ZnCrO4 (P2/c)

ZnCrO4 was derived from ZnWO4 (P2/c) by replacing W by Cr.

The geometry is from r2SCAN (our DFT code, 500 eV cutoff) under symmetry constraints. Single-point runs followed with mBJ (VASP). Values from PBEsol (our DFT code) follow a separate relaxation.

Computing times, on virtual CPUs of a shared Intel Xeon server
Method | k-points | One run
r2SCAN (our DFT code) | 5×4×5 | 69 s on 1 CPU
PBEsol (our DFT code) | 5×4×5 | 46 s on 1 CPU
mBJ (VASP) | 5×4×5 | not given
One run is the wall time to compute the 12-atom cell from scratch, at fixed geometry with those k-points, plus any analysis of its bands, orbitals and charges, which differs between methods.

A machine-learned potential finds that this structure, once disturbed, distorts and gains at least 25 meV per atom. The properties listed below are for a state with no moment on Cr.

The crystal is monoclinic (P2/c). Its primitive cell in extended XYZ format, in Å:
12
Lattice="4.5562 0 -0.0072 0 5.6152 0 -0.0593 0 4.6666" pbc="T T T"
O 1.151 0.737 0.474
O 3.346 4.878 4.185
O 3.375 0.737 1.852
O 1.122 4.878 2.807
O 1.276 2.227 2.559
O 3.22 3.388 2.101
O 3.191 2.227 4.434
O 1.306 3.388 0.225
Zn -0.044 1.134 3.5
Zn -0.015 4.481 1.167
Cr 2.234 3.867 3.496
Cr 2.263 1.748 1.163

Property | Method and value
Band gap (eV) | r2SCAN gives 0.93, mBJ gives 1.22, PBEsol gives 0.69
Formation energy (eV/atom) | r2SCAN gives −1.614, PBEsol gives −1.554
Volume per atom (Å³) | r2SCAN gives 9.95, PBEsol gives 9.86
Harmonic-mean electron mass (m_e) | r2SCAN gives 1.107, mBJ gives 1.680, PBEsol gives 1.011

In r2SCAN the gap is direct; the valence edge is mainly O p; the conduction edge is mainly Cr d. The hybrid HSE06 in our DFT code has no result, as its cell changes shape by over a third as it relaxes. The hybrid HISS in our DFT code has no result, as its relaxation didn't settle in 14 steps.

At 0 K, r2SCAN finds it unstable, with imaginary vibration at the zone centre (down to 101i cm⁻¹).